Relaxed structures: NbMoCu6

Hydrostatic pressure was applied to NbMoCu6. The atoms and the lattice relaxed at each pressure.

NbMoCu6 (P-6m2), unstable to distortion according to a learned potential, relaxed in PBEsol (VASP):
{"group": "P-6m2", "cell": {"a": 5.35, "c": 4.126}, "sites": [["Cu", "3j", 0.1745, 0.349, 0], ["Cu", "3k", 0.0043, 0.5021, 0.5], ["Mo", "1e", "2/3", "1/3", 0], ["Nb", "1b", 0, 0, 0.5]]}

NbMoCu6 (P-6m2), at 2 GPa, relaxed in r2SCAN (VASP):
{"group": "P-6m2", "cell": {"a": 5.359, "c": 4.128}, "sites": [["Cu", "3j", 0.175, 0.3501, 0], ["Cu", "3k", 0.0056, 0.5028, 0.5], ["Mo", "1e", "2/3", "1/3", 0], ["Nb", "1b", 0, 0, 0.5]]}

NbMoCu6 (P-6m2), at 2 GPa, relaxed in PBEsol (VASP):
{"group": "P-6m2", "cell": {"a": 5.331, "c": 4.112}, "sites": [["Cu", "3j", 0.1745, 0.3491, 0], ["Cu", "3k", 0.0048, 0.5024, 0.5], ["Mo", "1e", "2/3", "1/3", 0], ["Nb", "1b", 0, 0, 0.5]]}

NbMoCu6 (P-6m2), at 4 GPa, relaxed in r2SCAN (VASP):
{"group": "P-6m2", "cell": {"a": 5.34, "c": 4.115}, "sites": [["Cu", "3j", 0.1751, 0.3501, 0], ["Cu", "3k", 0.006, 0.503, 0.5], ["Mo", "1e", "2/3", "1/3", 0], ["Nb", "1b", 0, 0, 0.5]]}

NbMoCu6 (P-6m2), at 4 GPa, relaxed in PBEsol (VASP):
{"group": "P-6m2", "cell": {"a": 5.312, "c": 4.1}, "sites": [["Cu", "3j", 0.1746, 0.3491, 0], ["Cu", "3k", 0.0053, 0.5027, 0.5], ["Mo", "1e", "2/3", "1/3", 0], ["Nb", "1b", 0, 0, 0.5]]}

NbMoCu6 (P-6m2), at 8 GPa, relaxed in r2SCAN (VASP):
{"group": "P-6m2", "cell": {"a": 5.305, "c": 4.09}, "sites": [["Cu", "3j", 0.1751, 0.3501, 0], ["Cu", "3k", 0.0068, 0.5034, 0.5], ["Mo", "1e", "2/3", "1/3", 0], ["Nb", "1b", 0, 0, 0.5]]}

NbMoCu6 (P-6m2), at 8 GPa, relaxed in PBEsol (VASP):
{"group": "P-6m2", "cell": {"a": 5.278, "c": 4.076}, "sites": [["Cu", "3j", 0.1746, 0.3492, 0], ["Cu", "3k", 0.0061, 0.5031, 0.5], ["Mo", "1e", "2/3", "1/3", 0], ["Nb", "1b", 0, 0, 0.5]]}
